Crystal record: NiCd2Al (Pm)

The starting structure is that of AuAl (P2_1/m), with half of the Al replaced by Cd and Au replaced by equal parts of Ni and Cd in one ordered arrangement.

How was it computed?
We optimised the atoms and lattice with plane-wave PBEsol in Quantum ESPRESSO, keeping the symmetry. For comparison we relaxed it with the machine-learned potential MACE-MPA-0.

Computing times, on virtual CPUs of a shared server
Method | k-points | One run
PBEsol (Quantum ESPRESSO) | 6×13×6 | 3.1 min on 8 CPUs
r2SCAN (VASP) | 6×13×6 | not given
MACE-MPA-0 | n/a | under 1 s on 1 CPU
One run is the wall time to compute the 8-atom cell from scratch, at fixed geometry with those k-points, plus any analysis of its bands, orbitals and charges, which differs between methods.

The density of states is a broadened average over interpolated bands, and can be 20% or more from the value at the Fermi level itself. The properties listed below are for a state with no moment on Ni.

Where are the atoms?
The crystal is monoclinic (Pm). Its primitive cell in POSCAR format:
NiCd2Al
1.0
6.8149 0 -0.1015
0 2.9481 0
-0.2809 0 6.829
Al Ni Cd
2 2 4
Direct
0.631 0.5 0.805
0.5223 0 0.161
0.6305 0 0.5217
0.8338 0 0.0042
0.8779 0.5 0.3215
0.0097 0 0.6758
0.3154 0.5 0.4848
0.1792 0.5 0.026

What does the calculation predict?
Formation energy (eV/atom): PBEsol gives −0.068, MACE-MPA-0 gives −0.059
Volume per atom (Å³): PBEsol gives 17.14, MACE-MPA-0 gives 18.13
Bulk modulus (GPa): MACE-MPA-0 gives 55
Density of states at E_F (states/eV per atom): PBEsol gives 0.42

It has no band gap in PBEsol.

What is known of its stability?
At 0 K, MACE-MPA-0 finds no imaginary vibration in a supercell of 16 atoms.